Relaxed structures: MgIr2Sn2

The crystal structure of MgIr2Sn2 was changed from P-3m1 to Pmmn or P4/nmm. The composition was held, and the atoms and the lattice relaxed within each structure's symmetry.

MgIr2Sn2 (P-3m1), relaxed in PBEsol (our DFT code):
{"group": "P-3m1", "cell": {"a": 4.461, "c": 5.408}, "sites": [["Ir", "2d", "1/3", "2/3", 0.172], ["Mg", "1a", 0, 0, 0], ["Sn", "2d", "1/3", "2/3", 0.6651]]}

MgIr2Sn2 (P-3m1), relaxed in AM05 (VASP):
{"group": "P-3m1", "cell": {"a": 4.455, "c": 5.403}, "sites": [["Ir", "2d", "1/3", "2/3", 0.1717], ["Mg", "1a", 0, 0, 0], ["Sn", "2d", "1/3", "2/3", 0.6648]]}

MgIr2Sn2 (P-3m1), relaxed in OFR2 (VASP):
{"group": "P-3m1", "cell": {"a": 4.453, "c": 5.415}, "sites": [["Ir", "2d", "1/3", "2/3", 0.1736], ["Mg", "1a", 0, 0, 0], ["Sn", "2d", "1/3", "2/3", 0.666]]}

MgIr2Sn2 (P-3m1), relaxed in HSE06 (our DFT code):
{"group": "P-3m1", "cell": {"a": 4.464, "c": 5.4}, "sites": [["Ir", "2d", "1/3", "2/3", 0.1714], ["Mg", "1a", 0, 0, 0], ["Sn", "2d", "1/3", "2/3", 0.6641]]}

MgIr2Sn2 (P-3m1), relaxed in HSE12s (our DFT code):
{"group": "P-3m1", "cell": {"a": 4.454, "c": 5.386}, "sites": [["Ir", "2d", "1/3", "2/3", 0.1715], ["Mg", "1a", 0, 0, 0], ["Sn", "2d", "1/3", "2/3", 0.6641]]}

MgIr2Sn2 (Pmmn), relaxed in HSE12s (our DFT code):
{"group": "Pmmn", "origin": 2, "cell": {"a": 4.293, "b": 4.427, "c": 9.739}, "sites": [["Ir", "2b", 0.25, 0.75, 0.6596], ["Ir", "2b", 0.25, 0.75, 0.9962], ["Mg", "2a", 0.25, 0.25, 0.8263], ["Sn", "2a", 0.25, 0.25, 0.168], ["Sn", "2a", 0.25, 0.25, 0.5095]]}

MgIr2Sn2 (Pmmn), relaxed in optB88-vdW (CP2K):
{"group": "Pmmn", "origin": 2, "cell": {"a": 4.397, "b": 4.533, "c": 9.93}, "sites": [["Ir", "2b", 0.25, 0.75, 0.6611], ["Ir", "2b", 0.25, 0.75, 0.9983], ["Mg", "2a", 0.25, 0.25, 0.8283], ["Sn", "2a", 0.25, 0.25, 0.1688], ["Sn", "2a", 0.25, 0.25, 0.512]]}

MgIr2Sn2 (P4/nmm), unstable to distortion according to a learned potential, relaxed in PBEsol (our DFT code):
{"group": "P4/nmm", "origin": 2, "cell": {"a": 4.184, "c": 11.487}, "sites": [["Ir", "2a", 0.25, 0.75, 0], ["Ir", "2c", 0.25, 0.25, 0.3582], ["Mg", "2c", 0.25, 0.25, 0.7554], ["Sn", "2b", 0.25, 0.75, 0.5], ["Sn", "2c", 0.25, 0.25, 0.1347]]}

MgIr2Sn2 (P4/nmm), unstable to distortion according to a learned potential, relaxed in AM05 (VASP):
{"group": "P4/nmm", "origin": 2, "cell": {"a": 4.181, "c": 11.466}, "sites": [["Ir", "2a", 0.25, 0.75, 0], ["Ir", "2c", 0.25, 0.25, 0.3582], ["Mg", "2c", 0.25, 0.25, 0.7567], ["Sn", "2b", 0.25, 0.75, 0.5], ["Sn", "2c", 0.25, 0.25, 0.1346]]}

MgIr2Sn2 (P4/nmm), unstable to distortion according to a learned potential, relaxed in OFR2 (VASP):
{"group": "P4/nmm", "origin": 2, "cell": {"a": 4.194, "c": 11.433}, "sites": [["Ir", "2a", 0.25, 0.75, 0], ["Ir", "2c", 0.25, 0.25, 0.3585], ["Mg", "2c", 0.25, 0.25, 0.7601], ["Sn", "2b", 0.25, 0.75, 0.5], ["Sn", "2c", 0.25, 0.25, 0.1346]]}

MgIr2Sn2 (P4/nmm), unstable to distortion according to a learned potential, relaxed in HSE06 (our DFT code):
{"group": "P4/nmm", "origin": 2, "cell": {"a": 4.211, "c": 11.389}, "sites": [["Ir", "2a", 0.25, 0.75, 0], ["Ir", "2c", 0.25, 0.25, 0.359], ["Mg", "2c", 0.25, 0.25, 0.7649], ["Sn", "2b", 0.25, 0.75, 0.5], ["Sn", "2c", 0.25, 0.25, 0.1335]]}

MgIr2Sn2 (P4/nmm), unstable to distortion according to a learned potential, relaxed in HSE12s (our DFT code):
{"group": "P4/nmm", "origin": 2, "cell": {"a": 4.248, "c": 11.239}, "sites": [["Ir", "2a", 0.25, 0.75, 0], ["Ir", "2c", 0.25, 0.25, 0.3619], ["Mg", "2c", 0.25, 0.25, 0.7943], ["Sn", "2b", 0.25, 0.75, 0.5], ["Sn", "2c", 0.25, 0.25, 0.1347]]}
